Computed properties of BeCdZnTe3 (P3m1)

BeCdZnTe3 was modelled from MgCdZnTe3 (P3m1; itself made from ZnTe by substitution) by replacing Mg by Be.

How was it computed?
We optimised the atoms and lattice with plane-wave PBE in VASP, keeping the symmetry. We then ran GLLB-SC (GPAW) on the result. For comparison we relaxed it with the machine-learned potential SevenNet-0+D3(BJ).

Computing times, on virtual CPUs of a shared server
Method | k-points | One run
PBE (VASP) | 7×7×3 | not given
GLLB-SC (GPAW) | 7×7×3 | 87 s on 2 CPUs
SevenNet-0+D3(BJ) | n/a | under 1 s on 1 CPU
One run is the wall time to compute the 6-atom cell from scratch, at fixed geometry with those k-points, plus any analysis of its bands, orbitals and charges, which differs between methods.

Spin-orbit coupling is left out of the properties listed below, though the crystal holds Te.

Where are the atoms?
data_BeCdZnTe3
_symmetry_space_group_name_H-M 'P3m1'
_symmetry_Int_Tables_number 156
_cell_length_a 4.339
_cell_length_b 4.339
_cell_length_c 10.79
_cell_angle_alpha 90
_cell_angle_beta 90
_cell_angle_gamma 120
loop_
_atom_site_label
_atom_site_fract_x
_atom_site_fract_y
_atom_site_fract_z
Be1 0.3333 0.6667 0.8416
Zn1 0.6667 0.3333 0.1531
Cd1 0 0 0.5127
Te1 0 0 0.7757
Te2 0.6667 0.3333 0.3988
Te3 0.3333 0.6667 0.0681

What is known of its stability?
At 0 K, SevenNet-0+D3(BJ) finds no imaginary vibration in a supercell of 24 atoms.

What does the calculation predict?
Band gap (eV): PBE gives 1.06, GLLB-SC gives 1.80
Formation energy (eV/atom): PBE gives −0.361, SevenNet-0+D3(BJ) gives −0.310
Volume per atom (Å³): PBE gives 29.32, SevenNet-0+D3(BJ) gives 27.89
Bulk modulus (GPa): SevenNet-0+D3(BJ) gives 47
Harmonic-mean electron mass (m_e): PBE gives 0.105, GLLB-SC gives 0.124
Harmonic-mean hole mass (m_e): PBE gives 0.26, GLLB-SC gives 0.29

In PBE the gap is direct; the valence edge is mainly Te p; the conduction edge is mainly Te s and Zn s.